Relaxed structures: KPt2Se3

One point defect at a time was put into KPt2Se3: K vacancy; Se vacancy. The perfect cell has 24 atoms. Its lattice was held, and the atoms relaxed.

A neutral K vacancy in KPt2Se3 (R-3m), 24-atom cell, spin-polarized, relaxed in r2SCAN (VASP):
{"group": "R3m", "cell": {"a": 7.425, "c": 38.845}, "sites": [["K", "3a", 0, 0, 0.4015], ["K", "3a", 0, 0, 0.6005], ["K", "3a", 0, 0, 0.8981], ["Pt", "3a", 0, 0, 0.0011], ["Pt", "3a", 0, 0, 0.499], ["Pt", "9b", 0.1671, 0.3342, 0.3344], ["Pt", "9b", 0.1683, 0.3366, 0.8318], ["Se", "9b", 0.0083, 0.5042, 0.3661], ["Se", "9b", 0.0091, 0.5045, 0.8645], ["Se", "9b", 0.1705, 0.3409, 0.9687], ["Se", "9b", 0.1718, 0.3436, 0.4676]]}

A neutral K vacancy in KPt2Se3 (R-3m), 24-atom cell, spin-polarized, relaxed in PBE (VASP) (doubtful):
{"group": "R3m", "cell": {"a": 7.533, "c": 39.392}, "sites": [["K", "3a", 0, 0, 0.4015], ["K", "3a", 0, 0, 0.6003], ["K", "3a", 0, 0, 0.8983], ["Pt", "3a", 0, 0, 0.0003], ["Pt", "3a", 0, 0, 0.4997], ["Pt", "9b", 0.167, 0.3341, 0.3335], ["Pt", "9b", 0.168, 0.336, 0.8328], ["Se", "9b", 0.0092, 0.5046, 0.3642], ["Se", "9b", 0.0095, 0.5048, 0.864], ["Se", "9b", 0.1708, 0.3416, 0.9691], ["Se", "9b", 0.1722, 0.3444, 0.4695]]}

A neutral Se vacancy in KPt2Se3 (R-3m), 24-atom cell, relaxed in r2SCAN (VASP):
23
Lattice="-3.7126 6.4304 0 7.4252 0 0 -3.7126 2.1435 -12.9484" pbc="T T T"
Se -3.713 4.634 -12.049
Se -5.631 7.552 -11.793
Se -1.794 7.552 -11.793
K 0 4.193 -10.327
K 3.713 2.125 -9.05
Se 0 2.027 -7.672
Se -1.9 5.327 -7.676
Se 1.9 5.327 -7.676
Pt 0 4.227 -6.429
Pt 3.713 4.228 -6.429
Pt -1.855 7.441 -6.421
Pt 1.855 7.441 -6.421
Se -1.9 3.132 -5.178
Se 1.9 3.132 -5.178
Se 0 6.416 -5.172
K -3.713 6.317 -3.791
K 0 4.156 -2.454
Se 2.002 1.193 -1.311
Se 5.423 1.193 -1.311
Pt 0 0.171 -0.067
Pt 0 6.415 -0.055
Pt 2.177 3.3 -0.01
Pt 5.248 3.3 -0.01

A neutral Se vacancy in KPt2Se3 (R-3m), 24-atom cell, relaxed in PBE (VASP):
23
Lattice="-3.7665 6.5237 0 7.5329 0 0 -3.7665 2.1746 -13.1306" pbc="T T T"
Se -3.766 4.693 -12.27
Se -5.718 7.633 -11.99
Se -1.815 7.633 -11.99
K 0 4.258 -10.466
K 3.766 2.133 -9.177
Se 0 2.069 -7.743
Se -1.932 5.419 -7.744
Se 1.932 5.419 -7.744
Pt 0 4.303 -6.519
Pt 3.766 4.303 -6.517
Pt -1.881 7.565 -6.514
Pt 1.881 7.565 -6.514
Se -1.931 3.189 -5.289
Se 1.931 3.189 -5.289
Se 0 6.53 -5.286
K -3.766 6.456 -3.862
K 0 4.236 -2.485
Se 2.041 1.188 -1.278
Se 5.492 1.188 -1.278
Pt 0 0.157 -0.061
Pt 2.211 3.326 -0.012
Pt 5.322 3.326 -0.012
Pt 0 6.483 -0.039
